Computed properties of MgSb2 (I4/mcm)

This crystal was modelled from TiSb2 (I4/mcm) by replacing Ti by Mg.

The DFT code relaxed the cell in PBEsol, with the DFT code's soft PAW datasets, plane waves to 420 eV, Gaussian smearing of 0.1 eV. A copy was also relaxed with the machine-learned potential MACE-MPA-0.

Computing times, on virtual CPUs of a shared Intel Xeon (Granite Rapids) server
Method | k-points | One run
PBEsol | 8×8×8 | 51 s on 1 CPU
r2SCAN | 8×8×8 | 90 s on 1 CPU
MACE-MPA-0 | n/a | under 1 s on 1 CPU
One run is the wall time to compute the 6-atom cell from scratch, at fixed geometry with those k-points, plus any analysis of its bands, orbitals and charges, which differs between methods.

The plasma energy is the unscreened one, from the bands' slopes on the Fermi surface, which was sampled on a fine grid of its own, and not on the k-mesh. It is not the plasmon's energy, which is shifted by transitions between bands. Among metals that have been measured, Drude fits to optical data mostly come within 10% of such values for simple and noble metals. They are up to about 40% lower for transition metals and their compounds, and lower still for strongly correlated ones. The mean over directions is a root mean square. The product ρλ of resistivity and mean free path follows from the Fermi surface alone, which was sampled on a fine grid of its own, and not on the k-mesh. It assumes one mean free path λ for all electrons, and gives neither ρ nor λ by itself. The smaller it is, the less resistivity a thin film's or wire's surfaces add. As a guide to real films it is rough: among metals that have been measured, fits to resistivity against thickness match it for some, and are larger for most, at times tenfold. The mean over directions is a harmonic one, and can be far from the value in any one direction: here the values in the basal plane and along c differ by a factor of up to 1.8.

data_MgSb2
_symmetry_space_group_name_H-M 'I4/mcm'
_symmetry_Int_Tables_number 140
_cell_length_a 6.949
_cell_length_b 6.949
_cell_length_c 6.127
_cell_angle_alpha 90
_cell_angle_beta 90
_cell_angle_gamma 90
loop_
_atom_site_label
_atom_site_fract_x
_atom_site_fract_y
_atom_site_fract_z
Mg1 0 0 0.25
Sb1 0.1445 0.3555 0

Property | PBEsol | MACE-MPA-0
Formation energy (eV/atom) | −0.056 | −0.035
Volume per atom (Å³) | 24.65 | 25.28
Drude plasma energy (mean over directions), in eV | 5.94 | n/a
Resistivity times mean free path, ρλ (mean over directions), in 10⁻¹⁶ Ω m² | 13.2 | n/a

It has no band gap in PBEsol, and the states at the Fermi level are mainly Sb p.

At 0 K, PBEsol finds it unstable, with imaginary vibration at the zone centre (down to 41i cm⁻¹).